Relaxed structures: HfVS4

In HfVS4, every Hf atom was replaced by Ti, Zr or Sn. Each began in the structure of HfVS4, and the atoms and the lattice relaxed within its symmetry.

HfVS4 (P-3m1), spin-polarized, relaxed in LDA (our DFT code):
{"group": "P-3m1", "cell": {"a": 3.373, "c": 10.973}, "sites": [["Hf", "1a", 0, 0, 0], ["S", "2d", "1/3", "2/3", 0.1396], ["S", "2d", "1/3", "2/3", 0.6224], ["V", "1b", 0, 0, 0.5]]}

HfVS4 (P-3m1), spin-polarized, relaxed in r2SCAN+D3(BJ)-ATM (our DFT code):
{"group": "P-3m1", "cell": {"a": 3.474, "c": 11.544}, "sites": [["Hf", "1a", 0, 0, 0], ["S", "2d", "1/3", "2/3", 0.1303], ["S", "2d", "1/3", "2/3", 0.6156], ["V", "1b", 0, 0, 0.5]]}

TiVS4 (P-3m1), spin-polarized, relaxed in rVV10 (VASP):
{"group": "P-3m1", "cell": {"a": 3.363, "c": 11.436}, "sites": [["S", "2d", "1/3", "2/3", 0.1273], ["S", "2d", "1/3", "2/3", 0.6233], ["Ti", "1a", 0, 0, 0], ["V", "1b", 0, 0, 0.5]]}

TiVS4 (P-3m1), spin-polarized, relaxed in LDA (our DFT code) (doubtful):
{"group": "P-3m1", "cell": {"a": 3.208, "c": 10.905}, "sites": [["S", "2d", "1/3", "2/3", 0.1346], ["S", "2d", "1/3", "2/3", 0.6299], ["Ti", "1a", 0, 0, 0], ["V", "1b", 0, 0, 0.5]]}

TiVS4 (P-3m1), spin-polarized, relaxed in r2SCAN+D3(BJ)-ATM (our DFT code):
{"group": "P-3m1", "cell": {"a": 3.335, "c": 11.472}, "sites": [["S", "2d", "1/3", "2/3", 0.125], ["S", "2d", "1/3", "2/3", 0.6211], ["Ti", "1a", 0, 0, 0], ["V", "1b", 0, 0, 0.5]]}

ZrVS4 (P-3m1), spin-polarized, unstable to distortion according to a learned potential, relaxed in rVV10 (VASP):
{"group": "P-3m1", "cell": {"a": 3.529, "c": 11.408}, "sites": [["S", "2d", "1/3", "2/3", 0.1352], ["S", "2d", "1/3", "2/3", 0.6175], ["V", "1b", 0, 0, 0.5], ["Zr", "1a", 0, 0, 0]]}

ZrVS4 (P-3m1), spin-polarized, unstable to distortion according to a learned potential, relaxed in LDA (our DFT code):
{"group": "P-3m1", "cell": {"a": 3.394, "c": 10.916}, "sites": [["S", "2d", "1/3", "2/3", 0.1422], ["S", "2d", "1/3", "2/3", 0.622], ["V", "1b", 0, 0, 0.5], ["Zr", "1a", 0, 0, 0]]}

ZrVS4 (P-3m1), spin-polarized, unstable to distortion according to a learned potential, relaxed in r2SCAN+D3(BJ)-ATM (our DFT code):
{"group": "P-3m1", "cell": {"a": 3.497, "c": 11.466}, "sites": [["S", "2d", "1/3", "2/3", 0.1327], ["S", "2d", "1/3", "2/3", 0.6154], ["V", "1b", 0, 0, 0.5], ["Zr", "1a", 0, 0, 0]]}

SnVS4 (P-3m1), spin-polarized, unstable to distortion according to a learned potential, relaxed in rVV10 (VASP):
{"group": "P-3m1", "cell": {"a": 3.55, "c": 11.466}, "sites": [["S", "2d", "1/3", "2/3", 0.1355], ["S", "2d", "1/3", "2/3", 0.6163], ["Sn", "1a", 0, 0, 0], ["V", "1b", 0, 0, 0.5]]}

SnVS4 (P-3m1), spin-polarized, unstable to distortion according to a learned potential, relaxed in LDA (our DFT code):
{"group": "P-3m1", "cell": {"a": 3.434, "c": 11.073}, "sites": [["S", "2d", "1/3", "2/3", 0.139], ["S", "2d", "1/3", "2/3", 0.6188], ["Sn", "1a", 0, 0, 0], ["V", "1b", 0, 0, 0.5]]}

SnVS4 (P-3m1), spin-polarized, unstable to distortion according to a learned potential, relaxed in r2SCAN+D3(BJ)-ATM (our DFT code):
{"group": "P-3m1", "cell": {"a": 3.492, "c": 11.685}, "sites": [["S", "2d", "1/3", "2/3", 0.1302], ["S", "2d", "1/3", "2/3", 0.6137], ["Sn", "1a", 0, 0, 0], ["V", "1b", 0, 0, 0.5]]}

TiVS4 (P-3m1), held on the lattice of HfVS4, spin-polarized, relaxed in rVV10 (VASP):
{"group": "P-3m1", "cell": {"a": 3.509, "c": 11.459}, "sites": [["S", "2d", "1/3", "2/3", 0.1223], ["S", "2d", "1/3", "2/3", 0.6183], ["Ti", "1a", 0, 0, 0], ["V", "1b", 0, 0, 0.5]]}

TiVS4 (P-3m1), held on the lattice of HfVS4, spin-polarized, relaxed in LDA (our DFT code):
{"group": "P-3m1", "cell": {"a": 3.373, "c": 10.975}, "sites": [["S", "2d", "1/3", "2/3", 0.1279], ["S", "2d", "1/3", "2/3", 0.623], ["Ti", "1a", 0, 0, 0], ["V", "1b", 0, 0, 0.5]]}

TiVS4 (P-3m1), held on the lattice of HfVS4, spin-polarized, relaxed in r2SCAN+D3(BJ)-ATM (our DFT code):
{"group": "P-3m1", "cell": {"a": 3.474, "c": 11.544}, "sites": [["S", "2d", "1/3", "2/3", 0.1197], ["S", "2d", "1/3", "2/3", 0.616], ["Ti", "1a", 0, 0, 0], ["V", "1b", 0, 0, 0.5]]}
